Relaxed structures: Nb3Au

Biaxial strain was applied to Nb3Au in the (111) plane. Positive strain is tensile. The atoms and the rest of the lattice relaxed, so that the only stress is the imposed one.

Nb3Au (Pm-3n), relaxed in r2SCAN (VASP):
{"group": "Pm-3n", "cell": {"a": 5.214}, "sites": [["Au", "2a", 0, 0, 0], ["Nb", "6c", 0, 0.5, 0.25]]}

Nb3Au (Pm-3n), -3% biaxial strain in the (111) plane, relaxed in r2SCAN (VASP):
{"group": "R-3c", "cell": {"a": 7.153, "c": 9.399}, "sites": [["Au", "6b", 0, 0, 0], ["Nb", "18e", 0, 0.2441, 0.75]]}

Nb3Au (Pm-3n), -3% biaxial strain in the (111) plane, relaxed in PBEsol (VASP):
{"group": "R-3c", "cell": {"a": 7.093, "c": 9.316}, "sites": [["Au", "6b", 0, 0, 0], ["Nb", "18e", 0, 0.2444, 0.75]]}

Nb3Au (Pm-3n), -1.5% biaxial strain in the (111) plane, relaxed in r2SCAN (VASP):
{"group": "R-3c", "cell": {"a": 7.263, "c": 9.218}, "sites": [["Au", "6b", 0, 0, 0], ["Nb", "18e", 0, 0.2466, 0.75]]}

Nb3Au (Pm-3n), -1.5% biaxial strain in the (111) plane, relaxed in PBEsol (VASP):
{"group": "R-3c", "cell": {"a": 7.202, "c": 9.138}, "sites": [["Au", "6b", 0, 0, 0], ["Nb", "18e", 0, 0.2468, 0.75]]}

Nb3Au (Pm-3n), +1.5% biaxial strain in the (111) plane, relaxed in r2SCAN (VASP):
{"group": "R-3c", "cell": {"a": 7.484, "c": 8.858}, "sites": [["Au", "6b", 0, 0, 0], ["Nb", "18e", 0, 0.253, 0.25]]}

Nb3Au (Pm-3n), +1.5% biaxial strain in the (111) plane, relaxed in PBEsol (VASP):
{"group": "R-3c", "cell": {"a": 7.422, "c": 8.787}, "sites": [["Au", "6b", 0, 0, 0], ["Nb", "18e", 0, 0.253, 0.25]]}

Nb3Au (Pm-3n), +3% biaxial strain in the (111) plane, relaxed in r2SCAN (VASP):
{"group": "R-3c", "cell": {"a": 7.595, "c": 8.703}, "sites": [["Au", "6b", 0, 0, 0], ["Nb", "18e", 0, 0.2552, 0.25]]}

Nb3Au (Pm-3n), +3% biaxial strain in the (111) plane, relaxed in PBEsol (VASP):
{"group": "R-3c", "cell": {"a": 7.531, "c": 8.629}, "sites": [["Au", "6b", 0, 0, 0], ["Nb", "18e", 0, 0.2553, 0.25]]}

Nb3Au (Pm-3n), +3% biaxial strain in the (111) plane, other dimensions held, relaxed in r2SCAN (VASP):
{"group": "R-3c", "cell": {"a": 7.595, "c": 9.031}, "sites": [["Au", "6b", 0, 0, 0], ["Nb", "18e", 0, 0.2526, 0.25]]}

Nb3Au (Pm-3n), +3% biaxial strain in the (111) plane, other dimensions held, relaxed in PBEsol (VASP):
{"group": "R-3c", "cell": {"a": 7.531, "c": 8.955}, "sites": [["Au", "6b", 0, 0, 0], ["Nb", "18e", 0, 0.2527, 0.25]]}
